ThBi (Imma)

This crystal was built from ThBi (Pm-3m) by relaxing it anew from the CuPt type structure, then rearranging the Th and Bi atoms into a pattern of space group C2/c.

Method
Our DFT code relaxed the cell in PBEsol, with our DFT code's soft PAW datasets, plane waves to 420 eV, Gaussian smearing of 0.1 eV. That geometry also served for the hybrid HSE06 (our DFT code) and the hybrid HSEsol+SOC (our DFT code). A copy was also relaxed with the machine-learned potential MACE-MPA-0.

Computing times, on virtual CPUs of a shared Intel Xeon server
Method | k-points | One run
PBEsol (our DFT code) | 6×6×6 | 3.1 min on 1 CPU
r2SCAN (our DFT code) | 6×6×6 | 1.7 min on 1 CPU
r2SCAN-L (VASP) | 6×6×6 | not given
HSE06 (our DFT code) | 5×5×5 | 15 min on 8 CPUs
HSEsol+SOC (our DFT code) | 5×5×5 | 40 min on 16 CPUs
MACE-MPA-0 | n/a | under 1 s on 1 CPU
One run is the wall time to compute the 8-atom cell from scratch, at fixed geometry with those k-points, plus any analysis of its bands, orbitals and charges, which differs between methods.

PBEsol: This metal's shear constants change too much with the k-mesh or smearing to give. HSE06 tends to make a metal's bands too wide and its moments too large, so a GGA is often nearer to measurement. HSEsol+SOC tends to make a metal's bands too wide and its moments too large, so a GGA is often nearer to measurement. HSEsol is HSE06's screened hybrid on PBEsol in place of PBE. The density of states is a broadened average over interpolated bands, and can be 20% or more from the value at the Fermi level itself.

Properties
Formation energy (eV/atom): PBEsol gives −0.374, MACE-MPA-0 gives −0.349
Volume per atom (Å³): PBEsol gives 29.43, MACE-MPA-0 gives 30.25
Bulk modulus (GPa): PBEsol gives 73, MACE-MPA-0 gives 68
Density of states within 0.4 eV of E_F (states/eV per atom): PBEsol gives 1.01, HSE06 gives 0.80, HSEsol+SOC gives 0.79

It has no band gap in PBEsol, and the states at the Fermi level are mainly Th d and Th f. It has none in HSE06 or HSEsol+SOC either.

Experiment
A sample of this composition has been made, with a cell that fits Pm-3m (quoted by Kanchana et al., 2014).

Stability
At 0 K, MACE-MPA-0 finds no imaginary vibration in a supercell of 64 atoms. In PBEsol another ordering, of space group Pm-3m, lies 221 meV/atom lower.

Structure
The crystal is orthorhombic (Imma). Its primitive cell in POSCAR format:
ThBi
1.0
-5.8021 3.5798 -1.7531
5.8021 -0.2717 -3.9768
-5.5969 -3.4528 -1.9935
Th Bi
4 4
Direct
0 0 0
0 0.5 0.5
0.5 0 0
0 0 0.5
0.5 0 0.5
0.5 0.5 0
0.5 0.5 0.5
0 0.5 0